Relaxed structures: TaNbCo3Cu

In TaNbCo3Cu, one Ta atom in 4 was replaced by Ti, Hf or W. All runs used one cell of 24 atoms, in which the atoms and the lattice relaxed.

Ti substituting for Ta in TaNbCo3Cu (R3m), 1 in 4, relaxed in r2SCAN (VASP):
{"group": "R3m", "cell": {"a": 9.571, "c": 11.419}, "sites": [["Co", "9b", 0.0831, 0.1662, 0.7904], ["Co", "9b", 0.1667, 0.0833, 0.4569], ["Co", "18c", 0.0008, 0.2509, 0.1263], ["Cu", "3a", 0, 0, 0.6236], ["Cu", "9b", 0.0032, 0.5016, 0.625], ["Nb", "3a", 0, 0, 0.2438], ["Nb", "9b", 0.0007, 0.5003, 0.2544], ["Ta", "9b", 0.0036, 0.5018, 0.0008], ["Ti", "3a", 0, 0, 0.9925]]}

Ti substituting for Ta in TaNbCo3Cu (R3m), 1 in 4, relaxed in PBEsol (VASP):
{"group": "R3m", "cell": {"a": 9.518, "c": 11.373}, "sites": [["Co", "9b", 0.0831, 0.1662, 0.7906], ["Co", "9b", 0.1667, 0.0834, 0.4569], ["Co", "18c", 0.0006, 0.2507, 0.1262], ["Cu", "3a", 0, 0, 0.6237], ["Cu", "9b", 0.003, 0.5015, 0.6251], ["Nb", "3a", 0, 0, 0.2447], ["Nb", "9b", 0.1668, 0.3336, 0.5869], ["Ta", "9b", 0.0026, 0.5013, 0.0006], ["Ti", "3a", 0, 0, 0.9942]]}

Hf substituting for Ta in TaNbCo3Cu (R3m), 1 in 4, relaxed in r2SCAN (VASP):
{"group": "R3m", "cell": {"a": 9.61, "c": 11.462}, "sites": [["Co", "9b", 0.0836, 0.1671, 0.7884], ["Co", "9b", 0.1673, 0.0837, 0.4573], ["Co", "18c", 0.0006, 0.2519, 0.1266], ["Cu", "3a", 0, 0, 0.6232], ["Cu", "9b", 0.0024, 0.5012, 0.6247], ["Hf", "3a", 0, 0, 0.9985], ["Nb", "3a", 0, 0, 0.2533], ["Nb", "9b", 0.0073, 0.5036, 0.2516], ["Ta", "9b", 0.0019, 0.501, 0.9998]]}

Hf substituting for Ta in TaNbCo3Cu (R3m), 1 in 4, relaxed in PBEsol (VASP):
{"group": "R3m", "cell": {"a": 9.557, "c": 11.418}, "sites": [["Co", "9b", 0.0836, 0.1671, 0.7883], ["Co", "9b", 0.1674, 0.0837, 0.4571], ["Co", "18c", 0.0006, 0.2519, 0.1267], ["Cu", "3a", 0, 0, 0.623], ["Cu", "9b", 0.0024, 0.5012, 0.6248], ["Hf", "3a", 0, 0, 0.9995], ["Nb", "3a", 0, 0, 0.254], ["Nb", "9b", 0.0066, 0.5033, 0.251], ["Ta", "9b", 0.0014, 0.5007, 0.9999]]}

W substituting for Ta in TaNbCo3Cu (R3m), 1 in 4, relaxed in r2SCAN (VASP):
{"group": "R3m", "cell": {"a": 9.559, "c": 11.43}, "sites": [["Co", "9b", 0.0831, 0.1663, 0.7915], ["Co", "9b", 0.1653, 0.0826, 0.4576], ["Co", "18c", 0.0013, 0.2511, 0.1255], ["Cu", "3a", 0, 0, 0.6245], ["Cu", "9b", 0.1669, 0.3337, 0.9582], ["Nb", "3a", 0, 0, 0.2388], ["Nb", "9b", 0.1702, 0.3403, 0.5885], ["Ta", "9b", 0.0018, 0.5009, 0.0008], ["W", "3a", 0, 0, 0.9938]]}

W substituting for Ta in TaNbCo3Cu (R3m), 1 in 4, relaxed in PBEsol (VASP):
{"group": "R3m", "cell": {"a": 9.507, "c": 11.384}, "sites": [["Co", "9b", 0.0832, 0.1664, 0.7919], ["Co", "9b", 0.1655, 0.0828, 0.4579], ["Co", "18c", 0.0011, 0.2507, 0.125], ["Cu", "3a", 0, 0, 0.6248], ["Cu", "9b", 0.1671, 0.3342, 0.9581], ["Nb", "3a", 0, 0, 0.2398], ["Nb", "9b", 0.1697, 0.3394, 0.588], ["Ta", "9b", 0.0013, 0.5006, 0.0012], ["W", "3a", 0, 0, 0.9939]]}
